Relaxed structures: LaZrGe

One point defect at a time was put into LaZrGe: Ge vacancy; Zr interstitial; La interstitial. The perfect cell has 24 atoms. Its lattice was held, and the atoms relaxed.

A neutral Ge vacancy in LaZrGe (P4/nmm), 24-atom cell, relaxed in r2SCAN:
{"group": "I4mm", "cell": {"a": 8.625, "c": 16.607}, "sites": [["Ge", "2a", 0, 0, 0.8841], ["Ge", "4b", 0, 0.5, 0.3806], ["Ge", "8c", 0.2494, 0.2494, 0.6183], ["La", "2a", 0, 0, 0.1704], ["La", "2a", 0, 0, 0.6748], ["La", "4b", 0, 0.5, 0.176], ["La", "8c", 0.2438, 0.2438, 0.825], ["Zr", "8d", 0, 0.2494, 0.4996], ["Zr", "8d", 0, 0.2522, 0.001]]}

A neutral Ge vacancy in LaZrGe (P4/nmm), 24-atom cell, relaxed in PBEsol:
{"group": "I4mm", "cell": {"a": 8.501, "c": 16.24}, "sites": [["Ge", "2a", 0, 0, 0.8829], ["Ge", "4b", 0, 0.5, 0.3804], ["Ge", "8c", 0.2485, 0.2485, 0.6188], ["La", "2a", 0, 0, 0.1737], ["La", "2a", 0, 0, 0.6778], ["La", "4b", 0, 0.5, 0.1776], ["La", "8c", 0.2472, 0.2472, 0.8233], ["Zr", "8d", 0, 0.2485, 0.4989], ["Zr", "8d", 0, 0.2521, 0.0009]]}

A neutral Zr interstitial in LaZrGe (P4/nmm), 24-atom cell, relaxed in r2SCAN:
{"group": "I-4m2", "cell": {"a": 8.625, "c": 16.607}, "sites": [["Ge", "8i", 0, 0.254, 0.3734], ["Ge", "8i", 0, 0.2667, 0.8911], ["La", "8i", 0, 0.2116, 0.1672], ["La", "8i", 0, 0.2522, 0.6754], ["Zr", "2a", 0, 0, 0], ["Zr", "2b", 0, 0, 0.5], ["Zr", "2c", 0, 0.5, 0.25], ["Zr", "4f", 0, 0.5, 0.0145], ["Zr", "8g", 0.2417, 0.2417, 0.5]]}

A neutral Zr interstitial in LaZrGe (P4/nmm), 24-atom cell, relaxed in PBEsol:
{"group": "I-4m2", "cell": {"a": 8.501, "c": 16.24}, "sites": [["Ge", "8i", 0, 0.2517, 0.3717], ["Ge", "8i", 0, 0.2704, 0.8913], ["La", "8i", 0, 0.2087, 0.1677], ["La", "8i", 0, 0.252, 0.6791], ["Zr", "2a", 0, 0, 0], ["Zr", "2b", 0, 0, 0.5], ["Zr", "2c", 0, 0.5, 0.25], ["Zr", "4f", 0, 0.5, 0.0161], ["Zr", "8g", 0.2406, 0.2406, 0.5]]}

A neutral La interstitial in LaZrGe (P4/nmm), 24-atom cell, relaxed in r2SCAN:
{"group": "I-4m2", "cell": {"a": 8.625, "c": 16.607}, "sites": [["Ge", "8i", 0, 0.2444, 0.3802], ["Ge", "8i", 0, 0.2671, 0.8894], ["La", "2c", 0, 0.5, 0.25], ["La", "8i", 0, 0.2105, 0.1652], ["La", "8i", 0, 0.2487, 0.6777], ["Zr", "2a", 0, 0, 0], ["Zr", "2b", 0, 0, 0.5], ["Zr", "4f", 0, 0.5, 0.0118], ["Zr", "8g", 0.2453, 0.2453, 0.5]]}

A neutral La interstitial in LaZrGe (P4/nmm), 24-atom cell, relaxed in PBEsol:
{"group": "I-4m2", "cell": {"a": 8.501, "c": 16.24}, "sites": [["Ge", "8i", 0, 0.2424, 0.3777], ["Ge", "8i", 0, 0.2697, 0.8895], ["La", "2c", 0, 0.5, 0.25], ["La", "8i", 0, 0.2086, 0.1659], ["La", "8i", 0, 0.2492, 0.6807], ["Zr", "2a", 0, 0, 0], ["Zr", "2b", 0, 0, 0.5], ["Zr", "4f", 0, 0.5, 0.0131], ["Zr", "8g", 0.2438, 0.2438, 0.5]]}
